Crystal record: BaIr2Ru (R3m)

BaIr2Ru was built from BaIr2Ni (R3m) by replacing Ni by Ru.

How was it computed?
r2SCAN: meta-GGA DFT (our DFT code), gave the structure
HSE06: hybrid DFT (our DFT code), relaxed for itself
PBEsol: plane-wave DFT (our DFT code), relaxed for itself

Computing times, on virtual CPUs of a shared AMD EPYC server
Method | k-points | One run
r2SCAN (our DFT code) | 10×10×10 | 95 s on 1 CPU
PBEsol (our DFT code) | 10×10×10 | 58 s on 1 CPU
MVS (VASP) | 10×10×10 | not given
r2SCAN+rVV10 (our DFT code) | 10×10×10 | 1.9 min on 2 CPUs
HSE06 (our DFT code) | 8×8×8 | 71 s on 6 CPUs
HISS (our DFT code) | 8×8×8 | 71 s on 6 CPUs
PBEsol+DMFT (w2dynamics) | 10×10×10 | not given
One run is the wall time to compute the 4-atom cell from scratch, at fixed geometry with those k-points, plus any analysis of its bands, orbitals and charges, which differs between methods. DMFT's k-points and times are for primitive cells, which can have fewer atoms, and one run covers its bands and all the iterations of its loop.

HSE06 tends to make a metal's bands too wide and its moments too large, so a GGA is often nearer to measurement. The density of states is a broadened average over interpolated bands, and can be 20% or more from the value at the Fermi level itself.

Where are the atoms?
data_BaIr2Ru
_symmetry_space_group_name_H-M 'R3m'
_symmetry_Int_Tables_number 160
_cell_length_a 4.424
_cell_length_b 4.424
_cell_length_c 17.046
_cell_angle_alpha 90
_cell_angle_beta 90
_cell_angle_gamma 120
loop_
_atom_site_label
_atom_site_fract_x
_atom_site_fract_y
_atom_site_fract_z
Ru1 0 0 0.8221
Ba1 0 0 0.0021
Ir1 0 0 0.5029
Ir2 0 0 0.1847

What is known of its stability?
At 0 K, r2SCAN finds no imaginary vibration at the zone centre. In r2SCAN it is unstable against its elements.

What does the calculation predict?
Formation energy (eV/atom): r2SCAN gives 0.048, HSE06 gives 0.138, PBEsol gives 0.184
Volume per atom (Å³): r2SCAN gives 24.08, HSE06 gives 23.87, PBEsol gives 23.50
Bulk modulus (GPa): PBEsol gives 113
Density of states at E_F (states/eV per atom): r2SCAN gives 1.18, HSE06 gives 0.87, PBEsol gives 1.20
Shear modulus (GPa): PBEsol gives 45
Highest phonon at Γ (cm⁻¹): r2SCAN gives 180, PBEsol gives 190

It has no band gap in r2SCAN, and the states at the Fermi level are mainly Ir d and Ru d. It has none in HSE06 or HISS either. The machine-learned potential MACE-MPA-0 disagrees on the bulk modulus, giving 80 GPa. Dynamical mean-field theory (PBEsol+DMFT in w2dynamics; U = 4.7 eV and J = 0.62 eV on Ru d) describes the paramagnet at 600 K. Such results depend on U and J. The paramagnet is a Fermi liquid. It has a mass enhancement of 1.2 and no large unscreened d moment.